Magnetic moments of Ta7Cr3B8 (P6/mmm)

The starting structure is that of Ta7Fe3B8 (P6/mmm), with Fe replaced by Cr.

VASP relaxed the atoms and the lattice in PBE, with PBE PAW potentials (B, Cr_pv, Ta_pv), a 520 eV cutoff, Gaussian smearing of 0.1 eV and 4×4×8 k-points along the computed cell's own vectors. The spins are collinear and spin–orbit coupling is left out, so no moment has an orbital part. An atom's moment is the part within a sphere round it, so the atoms' moments needn't add up to the cell's.

Computing times, on virtual CPUs of a shared server
Method | k-points | Work | Runs | Total CPU time
PBE (VASP) | 4×4×8 | 1 cell of 18 atoms, relaxed | 3 | 40 min
A total includes any relaxation, mostly from another method's geometry, and further runs for band edges, spin states, other properties or references, whose cells and meshes can differ.

The PBE formation energy is against the pure elements, each relaxed by the same method, and has no fitted corrections. In a test on known compounds, such values lay typically 0.05 eV per atom from measured enthalpies, and over 0.18 in one case of ten. It doesn't show whether the crystal is stable against other compounds.

The crystal is hexagonal (P6/mmm). Its 18-atom cell in POSCAR format:
Ta7Cr3B8
1.0
8.3909 0 0
-4.1955 7.2667 0
0 0 3.2628
B Cr Ta
8 3 7
Direct
0.3333 0.6667 0.5
0.6667 0.3333 0.5
0.2184 0 0.5
0.2184 0.2184 0.5
0 0.2184 0.5
0.7816 0 0.5
0.7816 0.7816 0.5
0 0.7816 0.5
0.5 0 0.5
0.5 0.5 0.5
0 0.5 0.5
0 0 0
0.2131 0.4262 0
0.7869 0.2131 0
0.5738 0.7869 0
0.7869 0.5738 0
0.2131 0.7869 0
0.4262 0.2131 0

Spin moments in μB, in the same order of atoms:
PBE: 0.00 0.00 0.00 0.00 0.00 0.00 0.00 0.00 0.00 0.00 0.00 0.00 0.00 0.00 0.00 0.00 0.00 0.00

Net spin moment of the 18-atom cell: PBE gives 0.00 μB
Formation energy: PBE gives −0.721 eV/atom
Volume: PBE gives 11.05 Å³ per atom

In PBE the state given has no atom with a moment of 0.1 μB or more, and no gap or one of under 0.1 eV. Its spins started with sizes of 3 μB on Cr. The crystal was first relaxed from a start with parallel spins, and one other pattern of signs was then tried at that geometry. That ended with much the same moments as the first. An order that wasn't tried may lie lower. The relaxation kept the symmetry of the atoms and their starting spins. Any distortions of under 0.02 Å were then averaged out.